Relaxed structures: Cu2MoCl6

One point defect at a time was put into a sheet of Cu2MoCl6: Cl vacancy; Cu vacancy. The perfect cell has 36 atoms. Its lattice was held, and the atoms relaxed.

A sheet of Cu2MoCl6, spin-polarized, relaxed in r2SCAN:
36
Lattice="12.6357 0 0 -6.3179 10.9429 0 0 0 15.8651" pbc="T T F"
Cl -0.993 1.974 6.503
Cl 5.325 1.974 6.503
Cl 1.946 3.624 6.503
Cl 8.264 3.624 6.503
Cl -0.953 5.345 6.503
Cl 5.365 5.345 6.503
Cl -4.152 7.445 6.503
Cl 2.166 7.445 6.503
Cl -1.213 9.096 6.503
Cl 5.105 9.096 6.503
Cl -4.112 10.816 6.503
Cl 2.206 10.816 6.503
Cu 0 0 6.623
Cu 6.318 0 6.623
Cu -3.159 5.471 6.623
Cu 3.159 5.471 6.623
Mo 0 3.648 7.937
Mo 6.318 3.648 7.937
Mo -3.159 9.119 7.937
Mo 3.159 9.119 7.937
Cu 0 0 9.251
Cu 6.318 0 9.251
Cu -3.159 5.471 9.251
Cu 3.159 5.471 9.251
Cl 0.993 1.974 9.372
Cl 7.311 1.974 9.372
Cl -1.946 3.624 9.372
Cl 4.372 3.624 9.372
Cl 0.953 5.345 9.372
Cl 7.271 5.345 9.372
Cl -2.166 7.445 9.372
Cl 4.152 7.445 9.372
Cl -5.105 9.096 9.372
Cl 1.213 9.096 9.372
Cl -2.206 10.816 9.372
Cl 4.112 10.816 9.372

A sheet of Cu2MoCl6, spin-polarized, relaxed in PBEsol:
36
Lattice="12.5119 0 0 -6.256 10.8357 0 0 0 15.8651" pbc="T T F"
Cl -0.979 1.959 6.524
Cl 5.277 1.959 6.524
Cl 1.921 3.591 6.524
Cl 8.177 3.591 6.524
Cl -0.942 5.286 6.524
Cl 5.314 5.286 6.524
Cl -4.107 7.377 6.524
Cl 2.149 7.377 6.524
Cl -1.207 9.008 6.524
Cl 5.049 9.008 6.524
Cl -4.07 10.704 6.524
Cl 2.186 10.704 6.524
Cu 0 0 6.644
Cu 6.256 0 6.644
Cu -3.128 5.418 6.644
Cu 3.128 5.418 6.644
Mo 0 3.612 7.937
Mo 6.256 3.612 7.937
Mo -3.128 9.03 7.937
Mo 3.128 9.03 7.937
Cu 0 0 9.23
Cu 6.256 0 9.23
Cu -3.128 5.418 9.23
Cu 3.128 5.418 9.23
Cl 0.979 1.959 9.35
Cl 7.235 1.959 9.35
Cl -1.921 3.591 9.35
Cl 4.335 3.591 9.35
Cl 0.942 5.286 9.35
Cl 7.198 5.286 9.35
Cl -2.149 7.377 9.35
Cl 4.107 7.377 9.35
Cl -5.049 9.008 9.35
Cl 1.207 9.008 9.35
Cl -2.186 10.704 9.35
Cl 4.07 10.704 9.35

A neutral Cl vacancy in a sheet of Cu2MoCl6, 36-atom cell, spin-polarized, relaxed in r2SCAN:
35
Lattice="12.6357 0 0 -6.3179 10.9429 0 0 0 15.8651" pbc="T T F"
Cl -0.89 1.979 6.339
Cl 2.205 3.77 6.27
Cl -0.865 5.339 6.259
Cl -1.26 9.118 6.428
Cl -4.19 10.778 6.447
Cl -4.202 7.359 6.484
Cl 2.134 7.43 6.496
Cl 5.551 1.887 6.589
Cl 5.58 5.237 6.589
Cu 3.437 5.673 6.645
Cl 5.142 8.941 6.589
Cl 2.342 10.825 6.585
Cu 6.203 10.86 6.592
Cu -3.018 5.461 6.736
Cu 0.15 10.794 6.712
Cl 8.537 3.549 6.986
Mo 0.292 3.666 7.561
Mo -3.172 9.144 7.9
Mo 3.157 9.037 8.011
Mo 6.404 3.526 8.134
Cu 8.318 6.832 8.778
Cu -0.038 0.079 9.167
Cl 0.949 2.045 9.24
Cu 3.095 5.315 9.245
Cl 0.878 5.355 9.164
Cl -2.207 7.426 9.32
Cu -0.074 10.843 9.323
Cl -2.283 10.87 9.303
Cl 4.307 3.488 9.389
Cl 1.179 9.037 9.419
Cl -5.143 9.113 9.379
Cl 4.058 7.308 9.456
Cl 4.124 10.702 9.488
Cl 7.269 1.849 9.637
Cl 7.169 5.23 9.698

A neutral Cl vacancy in a sheet of Cu2MoCl6, 36-atom cell, spin-polarized, relaxed in PBEsol:
35
Lattice="12.5119 0 0 -6.256 10.8357 0 0 0 15.8651" pbc="T T F"
Cl 2.154 3.609 6.333
Cl -0.856 5.277 6.344
Cl -0.923 1.947 6.365
Cl -4.073 10.644 6.45
Cl -4.11 7.289 6.495
Cl 2.19 7.322 6.489
Cl -1.183 8.984 6.486
Cl 2.236 10.658 6.525
Cl 5.433 1.951 6.598
Cu 3.339 5.471 6.649
Cl 5.086 8.94 6.584
Cu 6.244 10.795 6.598
Cl 5.508 5.251 6.653
Cu 0.055 10.783 6.694
Cu -2.988 5.378 6.807
Cl 8.396 3.516 6.993
Mo 0.252 3.591 7.598
Mo -3.082 9.034 7.914
Mo 3.121 8.971 7.956
Mo 6.302 3.544 8.143
Cu 8.271 6.755 8.755
Cu 6.185 10.83 9.148
Cl 0.904 5.246 9.173
Cu 3.107 5.353 9.231
Cl 0.825 1.994 9.262
Cl -2.164 7.334 9.34
Cl 1.169 8.917 9.332
Cl -2.2 10.733 9.289
Cu -0.001 10.758 9.28
Cl 4.253 3.497 9.387
Cl 4.057 7.317 9.412
Cl -5.046 9.027 9.366
Cl 4.017 10.654 9.396
Cl 7.169 1.882 9.625
Cl 7.108 5.196 9.69

A neutral Cu vacancy in a sheet of Cu2MoCl6, 36-atom cell, spin-polarized, relaxed in r2SCAN:
35
Lattice="12.6357 0 0 -6.3179 10.9429 0 0 0 15.8651" pbc="T T F"
Cl 1.82 3.68 6.417
Cl -4.041 7.527 6.417
Cl 2.221 10.68 6.417
Cl -1.045 1.937 6.543
Cl 5.242 2.012 6.537
Cl 8.272 3.533 6.537
Cl -1.086 5.292 6.522
Cl 5.44 5.397 6.537
Cl 2.278 7.356 6.522
Cl 5.163 9.07 6.543
Cl -1.192 9.238 6.522
Cl -4.118 10.879 6.543
Cu 6.392 0.141 6.634
Cu 3.244 5.336 6.634
Cu 9.317 5.465 6.634
Cu 0 0 6.781
Mo -0.065 3.618 7.959
Mo 6.318 3.648 7.983
Mo 3.217 9.077 7.959
Mo -3.152 9.19 7.959
Cl 0.959 2.029 9.249
Cl -5.04 9.098 9.249
Cl 4.081 10.759 9.249
Cl 0.865 5.39 9.326
Cu 3.062 5.467 9.253
Cu -3.115 5.558 9.253
Cl -2.083 7.499 9.326
Cl 1.218 8.997 9.326
Cu 0.053 10.861 9.253
Cl 7.264 1.936 9.412
Cl -1.995 3.635 9.381
Cl 4.363 3.684 9.412
Cl 7.327 5.322 9.412
Cl 4.167 7.398 9.381
Cl -2.172 10.853 9.381

A neutral Cu vacancy in a sheet of Cu2MoCl6, 36-atom cell, spin-polarized, relaxed in PBEsol:
35
Lattice="12.5119 0 0 -6.256 10.8357 0 0 0 15.8651" pbc="T T F"
Cl 5.243 1.976 6.526
Cl 1.886 3.626 6.487
Cl 8.179 3.552 6.526
Cl -0.975 5.242 6.543
Cl 5.346 5.307 6.526
Cl -4.059 7.39 6.487
Cl 2.203 7.37 6.543
Cl -1.228 9.059 6.543
Cl 2.173 10.656 6.487
Cu 6.258 0.041 6.642
Cl -0.986 1.945 6.567
Cu 3.162 5.396 6.642
Cu 9.348 5.399 6.642
Cl 5.065 9.01 6.567
Cl -4.079 10.717 6.567
Cu 0 0 6.727
Mo 6.256 3.612 7.941
Mo 0.017 3.579 7.974
Mo -3.165 9.032 7.974
Mo 3.148 9.06 7.974
Cu -3.121 5.431 9.226
Cu 3.113 5.418 9.226
Cu 0.008 10.823 9.226
Cl 0.973 1.977 9.266
Cl 0.926 5.324 9.314
Cl -2.108 7.371 9.314
Cl -5.03 9.005 9.266
Cl 1.182 8.976 9.314
Cl 4.058 10.69 9.266
Cl 7.225 1.95 9.354
Cl -1.914 3.601 9.366
Cl 4.332 3.604 9.354
Cl 7.211 5.282 9.354
Cl 4.094 7.378 9.366
Cl -2.18 10.692 9.366
